Relaxed structures: Al2Cu

The outermost plane of Al on both faces of a (100) film of Al2Cu was replaced by Co, In or Ir. The film has 18 atoms in its cell. They relaxed, at the in-plane lattice that an earlier step gave it.

A (100) film of Al2Cu, about 9 Å thick, relaxed in PBE:
18
Lattice="4.8395 0 0 0 6.0797 0 0 0 21" pbc="T T F"
Al 2.42 0.966 6.836
Al 0 5.114 6.836
Cu 1.21 3.04 7.514
Cu 3.63 3.04 7.514
Al 0 1.092 8.514
Al 2.42 4.988 8.514
Al 2.42 2.074 9.594
Al 0 4.005 9.594
Cu 1.21 0 10.5
Cu 3.63 0 10.5
Al 0 2.074 11.406
Al 2.42 4.005 11.406
Al 2.42 1.092 12.486
Al 0 4.988 12.486
Cu 1.21 3.04 13.486
Cu 3.63 3.04 13.486
Al 0 0.966 14.164
Al 2.42 5.114 14.164

A (100) film of Al2Cu, about 9 Å thick, with Co for the outermost Al, spin-polarized, relaxed in PBE:
18
Lattice="4.8395 0 0 0 6.0797 0 0 0 20.328" pbc="T T F"
Cu 1.21 3.04 7.066
Cu 3.63 3.04 7.066
Co 2.42 0.926 7.38
Co 0 5.154 7.38
Al 0 1.215 8.126
Al 2.42 4.865 8.126
Al 2.42 2.115 9.307
Al 0 3.964 9.307
Cu 1.21 0 10.164
Cu 3.63 0 10.164
Al 0 2.115 11.021
Al 2.42 3.964 11.021
Al 2.42 1.215 12.202
Al 0 4.865 12.202
Co 0 0.926 12.948
Co 2.42 5.154 12.948
Cu 1.21 3.04 13.262
Cu 3.63 3.04 13.262

A (100) film of Al2Cu, about 9 Å thick, with In for the outermost Al, relaxed in PBE:
18
Lattice="4.8395 0 0 0 6.0797 0 0 0 20.328" pbc="T T F"
In 2.42 1.039 5.789
In 0 5.041 5.789
Cu 1.21 3.04 7.219
Cu 3.63 3.04 7.219
Al 0 0.97 8.114
Al 2.42 5.109 8.114
Al 2.42 2.046 9.236
Al 0 4.034 9.236
Cu 1.21 0 10.164
Cu 3.63 0 10.164
Al 0 2.046 11.092
Al 2.42 4.034 11.092
Al 2.42 0.97 12.214
Al 0 5.109 12.214
Cu 1.21 3.04 13.109
Cu 3.63 3.04 13.109
In 0 1.039 14.539
In 2.42 5.041 14.539

A (100) film of Al2Cu, about 9 Å thick, with Ir for the outermost Al, relaxed in PBE:
18
Lattice="4.8395 0 0 0 6.0797 0 0 0 20.328" pbc="T T F"
Cu 1.21 3.04 6.61
Cu 3.63 3.04 6.61
Ir 2.42 0.939 7.321
Ir 0 5.14 7.321
Al 0 1.382 8.043
Al 2.42 4.698 8.043
Al 2.42 2.081 9.373
Al 0 3.999 9.373
Cu 1.21 0 10.164
Cu 3.63 0 10.164
Al 0 2.081 10.956
Al 2.42 3.999 10.956
Al 2.42 1.382 12.285
Al 0 4.698 12.285
Ir 0 0.939 13.008
Ir 2.42 5.14 13.008
Cu 1.21 3.04 13.718
Cu 3.63 3.04 13.718
